Relaxed structures: MgBeSe2

In MgBeSe2, every Mg atom was replaced by Ca or Cd. Each began in the structure of MgBeSe2, and the atoms and the lattice relaxed within its symmetry.

CaBeSe2 (Cm), relaxed in PBEsol (VASP):
{"group": "Cm", "cell": {"a": 14.377, "b": 3.855, "c": 6.647, "beta": 101.95}, "sites": [["Be", "2a", 0.0259, 0.5, 0.4504], ["Be", "2a", 0.2221, 0, 0.8723], ["Ca", "2a", 0.2398, 0.5, 0.4027], ["Ca", "2a", 0.4653, 0.5, 0.8654], ["Se", "2a", 0.0543, 0.5, 0.1456], ["Se", "2a", 0.1123, 0, 0.5996], ["Se", "2a", 0.2849, 0.5, 0.9891], ["Se", "2a", 0.3874, 0, 0.5419]]}

CdBeSe2 (Cm), relaxed in PBEsol (VASP):
{"group": "Cm", "cell": {"a": 12.992, "b": 3.891, "c": 7.001, "beta": 98.63}, "sites": [["Be", "2a", 0.2487, 0.5, 0.2472], ["Be", "2a", 0.4884, 0, 0.4748], ["Cd", "2a", 0.0008, 0, 0.0051], ["Cd", "2a", 0.2391, 0, 0.7258], ["Se", "2a", 0.1615, 0.5, 0.4995], ["Se", "2a", 0.2047, 0, 0.0858], ["Se", "2a", 0.4227, 0.5, 0.3293], ["Se", "2a", 0.442, 0, 0.7654]]}

CdBeSe2 (Cm), held on the lattice of MgBeSe2, relaxed in r2SCAN (VASP):
{"group": "Cm", "cell": {"a": 12.912, "b": 3.875, "c": 6.919, "beta": 99.05}, "sites": [["Be", "2a", 0.2486, 0.5, 0.2461], ["Be", "2a", 0.488, 0, 0.4752], ["Cd", "2a", 0.0011, 0, 0.0082], ["Cd", "2a", 0.2392, 0, 0.7242], ["Se", "2a", 0.1606, 0.5, 0.4969], ["Se", "2a", 0.2056, 0, 0.085], ["Se", "2a", 0.4221, 0.5, 0.3311], ["Se", "2a", 0.4428, 0, 0.7664]]}

CdBeSe2 (Cm), held on the lattice of MgBeSe2, relaxed in PBEsol (VASP):
{"group": "Cm", "cell": {"a": 12.845, "b": 3.849, "c": 6.918, "beta": 98.9}, "sites": [["Be", "2a", 0.2485, 0.5, 0.246], ["Be", "2a", 0.4881, 0, 0.4745], ["Cd", "2a", 0.0008, 0, 0.0079], ["Cd", "2a", 0.2392, 0, 0.7251], ["Se", "2a", 0.161, 0.5, 0.4973], ["Se", "2a", 0.2054, 0, 0.0852], ["Se", "2a", 0.4223, 0.5, 0.3311], ["Se", "2a", 0.4427, 0, 0.7659]]}
